Relaxed structures: La2O2S

One point defect at a time was put into strained La2O2S: O vacancy; S vacancy. The perfect cell has 30 atoms. Its lattice was held, and the atoms relaxed.

La2O2S (C2/m), under +1.2% of biaxial strain in the (10-10) plane, relaxed in PBEsol (Quantum ESPRESSO):
{"group": "C2/m", "cell": {"a": 6.896, "b": 4.064, "c": 6.954, "beta": 90.07}, "sites": [["La", "4i", 0.1667, 0.5, 0.7803], ["O", "4i", 0.1684, 0.5, 0.1278], ["S", "2c", 0, 0, 0.5]]}

A neutral O vacancy in La2O2S (C2/m), under +1.2% of biaxial strain in the (10-10) plane, 30-atom cell, relaxed in PBEsol (Quantum ESPRESSO):
29
Lattice="-4.0638 -6.954 0.0042 4.0638 -6.954 0.0042 -2.0319 -0.0063 10.3435" pbc="T T T"
S 0 -3.467 0.032
La -1.94 -8.486 1.098
La 1.939 -8.486 1.097
O -2.074 -6.108 1.201
O 2.075 -6.11 1.202
La 0 -12.252 2.306
O 0.001 -7.836 2.307
La 0 -5.42 2.309
S -2.058 -10.405 3.449
S -2.006 -3.451 3.444
La 0.001 -8.485 4.606
O -4.064 -6.118 4.559
O 0 -6.062 4.609
La -4.065 -8.492 4.711
O -2.02 -7.842 5.744
O 2.02 -7.845 5.747
La -2.028 -5.428 5.74
La 2.028 -5.431 5.741
S -0.001 -10.444 6.897
S 0 -3.509 6.908
La -2.033 -8.482 8.047
O -2.029 -13.025 8.056
O -2.035 -6.072 8.052
La -2.031 -1.536 8.054
O -4.068 -7.847 9.176
O 0.004 -7.845 9.17
La -4.066 -5.437 9.202
La 0.002 -5.437 9.202
S -2.032 -10.469 10.327

A neutral S vacancy in La2O2S (C2/m), under +1.2% of biaxial strain in the (10-10) plane, 30-atom cell, relaxed in PBEsol (Quantum ESPRESSO):
{"group": "P-1", "cell": {"a": 8.054, "b": 8.054, "c": 10.541, "alpha": 95.52, "beta": 95.64, "gamma": 119.4}, "sites": [["La", "2i", 0.0822, 0.8639, 0.8882], ["La", "2i", 0.0847, 0.3039, 0.7771], ["La", "2i", 0.2489, 0.0287, 0.5551], ["La", "2i", 0.2512, 0.4708, 0.4441], ["La", "2i", 0.4155, 0.1954, 0.2218], ["La", "2i", 0.4196, 0.6381, 0.1116], ["O", "2i", 0.075, 0.203, 0.5548], ["O", "2i", 0.0913, 0.9619, 0.1117], ["O", "2i", 0.2405, 0.3693, 0.219], ["O", "2i", 0.2588, 0.1312, 0.7792], ["O", "2i", 0.4061, 0.5356, 0.8883], ["O", "2i", 0.4253, 0.2977, 0.4448], ["S", "1d", 0.5, 0, 0], ["S", "2i", 0.1666, 0.6666, 0.6669], ["S", "2i", 0.3331, 0.8329, 0.3327]]}
